Crystal record: ZnPb2Br5Cl (Cm)

ZnPb2Br5Cl was built from CaPb2Br6 (C2/m) by replacing 16.7% of the Br by Cl in an ordered pattern, then replacing Ca by Zn.

Our DFT code relaxed the cell in r2SCAN, with our DFT code's soft PAW datasets, plane waves to 500 eV, Gaussian smearing of 0.02 eV. That geometry also served for the hybrid HSE06 (VASP). A copy was also relaxed with PBEsol (our DFT code).

Computing times, on virtual CPUs of a shared AMD EPYC server
Method | k-points | One run
r2SCAN (our DFT code) | 6×3×6 | 88 s on 1 CPU
PBEsol (our DFT code) | 6×3×6 | 62 s on 1 CPU
r2SCAN+D3(BJ) (VASP) | 6×3×6 | not given
SCAN+rVV10 (VASP) | 6×3×6 | not given
DD-r2SCANH (our DFT code) | 3×2×3 | 1.9 min on 1 CPU
HSE06 (VASP) | 3×2×3 | not given
One run is the wall time to compute the 9-atom cell from scratch, at fixed geometry with those k-points, plus any analysis of its bands, orbitals and charges, which differs between methods. One run of DD-r2SCANH (our DFT code) leaves out the run for its permittivity.

A machine-learned potential finds that this structure, once disturbed, distorts and gains at least 46 meV per atom. Spin-orbit coupling is left out of the properties listed below, though the crystal holds Pb. The formation energy's elemental references include the Br2 molecule.

Property | r2SCAN | HSE06 | PBEsol
Band gap (eV) | 3.37 | 3.87 | 2.73
Formation energy (eV/atom) | −1.169 | n/a | −1.017
Volume per atom (Å³) | 31.08 | n/a | 29.63
Mean static permittivity | n/a | n/a | 22.2
Bulk modulus (GPa) | n/a | n/a | 17
Harmonic-mean electron mass (m_e) | 0.554 | n/a | 0.498

In r2SCAN the gap is indirect; the valence edge is mainly Br p; the conduction edge is mainly Pb p. The machine-learned potential PET-OMat-S disagrees on the volume per atom, giving 35.37 Å³.

At 0 K, r2SCAN finds it unstable, with imaginary vibration at the zone centre (down to 39i cm⁻¹), though PBEsol finds no imaginary vibration at the zone centre.

The crystal is monoclinic (Cm). Its primitive cell in extended XYZ format, in Å:
9
Lattice="0 4.1578 0 -0.7927 0 8.2439 8.1086 -2.0789 0.5445" pbc="T T T"
Zn -0.755 0 8.246
Cl 2.397 0 0.19
Br 5.609 2.079 0.432
Br 1.984 0 4.338
Br 5.378 2.079 4.418
Br 7.435 0 7.012
Br -0.098 2.079 1.801
Pb 4.577 0 6.322
Pb 2.737 2.079 2.395